Crystal record: LiMn4Ni3O12 (R-3)

The starting structure is that of NaV4Mn3O12 (R-3), with Mn replaced by Ni, Na replaced by Li, and V replaced by Mn.

VASP relaxed the atoms and the lattice in PBE+U, with PBE PAW potentials (Li_sv, O, Mn_pv, Ni_pv), a 520 eV cutoff, Gaussian smearing of 0.05 eV, U = 3.9 eV on Mn d, U = 6.2 eV on Ni d and 5×5×5 k-points along the computed cell's own vectors. r2SCAN was run once at that geometry, with no U, from the same starting spins. The spins are collinear and spin–orbit coupling is left out, so no moment has an orbital part. An atom's moment is the part within a sphere round it, so the atoms' moments needn't add up to the cell's. In a test, such moments on V to Ni lay typically 0.2 to 0.4 μB from measured ordered moments. In a test, a search of spin orders like the one below ended with antiparallel spins for three in four known antiferromagnets, and with parallel ones for seven in eight ferromagnets.

Computing times, on virtual CPUs of a shared server
Method | k-points | Work | Runs | Total CPU time
PBE+U (VASP) | 5×5×5 | 1 cell of 20 atoms, relaxed | 15 | 21 h
r2SCAN (VASP) | 5×5×5 | 1 cell of 20 atoms, fixed geometry | 1 | 46 min
A total includes any relaxation, mostly from another method's geometry, and further runs for band edges, spin states, other properties or references, whose cells and meshes can differ.

The relaxed crystal lies within 0.1 Å of the higher symmetry Im-3. In a test of crystals so near a higher symmetry, about one in twenty had stopped over 1 meV per atom short of its minimum. In a metal, r2SCAN tends to overstate moments. The PBE+U formation energy is against the pure elements, each relaxed by the same method but with no U on Mn or Ni. It includes the fitted corrections of Wang et al. (2021) that the Materials Project uses: −0.687 eV for each O, −1.668 eV for each Mn and −2.541 eV for each Ni. In a test on known compounds, such values lay typically 0.05 eV per atom from measured enthalpies, and over 0.18 in one case of ten. It doesn't show whether the crystal is stable against other compounds.

Net spin moment of the 20-atom cell: PBE+U gives 17.00 μB, r2SCAN gives 17.01 μB
Formation energy: PBE+U gives −1.548 eV/atom
Volume: PBE+U gives 9.72 Å³ per atom

In PBE+U the state given has parallel spins, and no gap or one of under 0.1 eV. Its spins started with sizes of 5 μB on Mn and 3 μB on Ni. The crystal was first relaxed from a start with parallel spins, and two other patterns of signs were then tried at that geometry. The first state is the one given. The nearest other had antiparallel spins that don't cancel, with a net moment of 1.68 μB for this cell, and lay 18 meV per atom of Mn or Ni above it. An order that wasn't tried may lie lower. The relaxation kept the symmetry of the atoms and their starting spins. Any distortions of under 0.02 Å were then averaged out.

The crystal is trigonal, R-3 (No. 148, hexagonal axes), with a = 10.330 Å, c = 6.311 Å. These and the sites are of the conventional cell, and the computed one has 20 atoms.

Element | Site | Position | Spin moment in PBE+U (μB) | Spin moment in r2SCAN (μB)
Li | 3a | 0, 0, 0 | 0.00 | 0.00
O | 18f | 0.1659, 0.0216, 0.3315 | −0.09 | 0.03
O | 18f | 0.2249, 0.2653, 0.0818 | −0.09 | 0.03
Mn | 3b | 0, 0, 1/2 | 3.25 | 3.04
Mn | 9d | 0, 1/2, 1/2 | 3.24 | 3.03
Ni | 9e | 0, 1/2, 0 | 1.64 | 1.35